Relaxed structures: ZnPS3

One point defect at a time was put into ZnPS3: S-on-P antisite; Zn-on-P antisite; P interstitial. The perfect cell has 30 atoms. Its lattice was held, and the atoms relaxed.

ZnPS3 (C2/m), relaxed in PBE+D3(BJ) (GPAW):
{"group": "C2/m", "cell": {"a": 5.924, "b": 10.26, "c": 6.647, "beta": 107.13}, "sites": [["P", "4i", 0.0576, 0, 0.1735], ["S", "4i", 0.2489, 0.5, 0.2515], ["S", "8j", 0.2495, 0.3331, 0.7463], ["Zn", "4g", 0, 0.3323, 0]]}

A neutral S-on-P antisite in ZnPS3 (C2/m), 30-atom cell, spin-polarized, relaxed in PBE+D3(BJ) (GPAW):
30
Lattice="1.0032 -5.1302 6.3524 1.0032 5.1302 6.3524 -7.8826 0 6.3516" pbc="T T T"
P 0.002 0 1.139
S -1.97 0 1.637
S -5.903 0 4.757
S 0.015 0 4.769
P -1.966 0 5.251
Zn -1.936 -3.414 6.357
Zn -4.942 -1.703 6.367
Zn 0.991 -1.74 6.369
Zn -4.942 1.703 6.367
Zn 0.991 1.74 6.369
Zn -1.936 3.414 6.357
P -1.956 0 7.458
S -6.898 -1.705 8.005
S -0.972 -1.716 7.971
S -3.935 0 7.976
S -6.898 1.705 8.005
S -0.972 1.716 7.971
S -1.949 -3.418 11.105
S -4.999 -1.857 11.148
S 1.033 -1.707 11.086
S 1.033 1.707 11.086
S -4.999 1.857 11.148
S -1.949 3.418 11.105
S -1.746 0 11.161
S -3.92 0 11.392
P -3.915 0 13.707
S -5.869 0 14.24
S -2.943 -1.69 14.25
S -2.943 1.69 14.25
P -5.873 0 17.984

A neutral Zn-on-P antisite in ZnPS3 (C2/m), 30-atom cell, spin-polarized, relaxed in PBE+D3(BJ) (GPAW):
30
Lattice="1.0032 -5.1302 6.3524 1.0032 5.1302 6.3524 -7.8826 0 6.3516" pbc="T T T"
P 0.008 0 1.126
S -1.964 0 1.627
S -5.906 0 4.772
S -0.004 0 4.756
P -1.983 0 5.273
P -1.925 0 7.481
S -0.933 -1.732 7.923
S -0.933 1.732 7.923
S -3.914 -3.416 8.031
S -6.898 -1.705 8
S -3.91 0 8.002
S -6.898 1.705 8
S -3.914 3.416 8.031
Zn -3.928 0 10.925
S 1.021 -1.696 11.042
S 1.021 1.696 11.042
S -1.98 -3.413 11.14
S -1.98 3.413 11.14
S -5.024 -1.909 11.156
S -1.727 0 11.171
S -5.024 1.909 11.156
Zn -6.865 -1.772 12.61
Zn -0.915 -1.663 12.625
Zn -0.915 1.663 12.625
Zn -6.865 1.772 12.61
Zn -4 -3.373 12.683
Zn -4 3.373 12.683
S -5.877 0 14.333
P -3.901 0 14.341
P -5.888 0 17.969

A neutral P interstitial in ZnPS3 (C2/m), 30-atom cell, relaxed in PBE+D3(BJ) (GPAW):
31
Lattice="1.0032 -5.1302 6.3524 1.0032 5.1302 6.3524 -7.8826 0 6.3516" pbc="T T T"
P 0.012 0.119 0.979
S -0.014 0.053 4.612
S -5.811 -0.008 4.768
P -1.947 0.016 5.175
S 0.133 3.075 5.211
Zn -4.887 1.707 6.331
Zn 0.856 2.108 7.182
P -1.997 -0.028 7.39
S -1.029 -1.751 7.823
S -0.952 -5.043 7.892
S -3.894 -3.358 7.864
S -3.971 -0.035 7.873
S -6.742 -1.401 8.147
S -1.231 1.712 8.172
S -4.755 -1.735 10.981
S -1.791 -0.054 11.037
S -4.805 1.666 10.952
S 1.071 1.714 11.013
S -1.941 3.441 10.996
S -1.957 -3.409 11.058
P -3.795 0.006 11.46
Zn -6.872 -1.665 12.384
Zn -0.922 1.752 12.54
Zn -3.911 3.351 12.571
Zn -0.999 -1.699 12.725
P -3.808 0.054 13.66
P -5.97 0.099 13.855
S -5.938 -3.256 14.144
S -2.943 -1.661 14.305
S -6.391 -0.797 15.625
P -5.836 -0.101 17.777
